Magnetic moments of Ni8Zn5B4 (Cmmm)

The starting structure is that of Rh8Zn5B4 (Cmmm), with Rh replaced by Ni.

VASP relaxed the atoms and the lattice in PBE, with PBE PAW potentials (B, Ni_pv, Zn), a 520 eV cutoff, Gaussian smearing of 0.1 eV and 4×4×10 k-points along the computed cell's own vectors. The spins are collinear and spin–orbit coupling is left out, so no moment has an orbital part. An atom's moment is the part within a sphere round it, so the atoms' moments needn't add up to the cell's.

Computing times, on virtual CPUs of a shared server
Method | k-points | Work | Runs | Total CPU time
PBE (VASP) | 4×4×10 | 1 cell of 17 atoms, relaxed | 8 | 4.7 h
A total includes any relaxation, mostly from another method's geometry, and further runs for band edges, spin states, other properties or references, whose cells and meshes can differ.

The PBE formation energy is against the pure elements, each relaxed by the same method, and has no fitted corrections. In a test on known compounds, such values lay typically 0.05 eV per atom from measured enthalpies, and over 0.18 in one case of ten. It doesn't show whether the crystal is stable against other compounds.

Property | Method and value
Net spin moment of the 17-atom cell | PBE gives 0.00 μB
Formation energy | PBE gives −0.197 eV/atom
Volume | PBE gives 10.38 Å³ per atom

In PBE the state given has no atom with a moment of 0.1 μB or more, and no gap or one of under 0.1 eV. Its spins started with sizes of 1.5 μB on Ni. The crystal was first relaxed from a start with parallel spins, and two other patterns of signs were then tried at that geometry. Both ended with much the same moments as the first. An order that wasn't tried may lie lower. The relaxation kept the symmetry of the atoms and their starting spins. Any distortions of under 0.02 Å were then averaged out.

The crystal is orthorhombic (Cmmm). Its 17-atom cell in fractional coordinates:
a, b, c = 8.816, 8.816, 2.742 Å; α, β, γ = 90°, 90°, 124.12°
B 0.4699 0.1588 0.5
B 0.1588 0.4699 0.5
B 0.5301 0.8412 0.5
B 0.8412 0.5301 0.5
Ni 0.6284 0.3716 0
Ni 0.3716 0.6284 0
Ni 0.9241 0.7294 0
Ni 0.0759 0.2706 0
Ni 0.5 0 0
Ni 0.2706 0.0759 0
Ni 0.7294 0.9241 0
Ni 0 0.5 0
Zn 0.2074 0.7926 0.5
Zn 0.7926 0.2074 0.5
Zn 0.3497 0.3497 0.5
Zn 0 0 0.5
Zn 0.6503 0.6503 0.5

Spin moments in μB, in the same order of atoms:
PBE: 0.00 0.00 0.00 0.00 0.00 0.00 0.00 0.00 0.00 0.00 0.00 0.00 0.00 0.00 0.00 0.00 0.00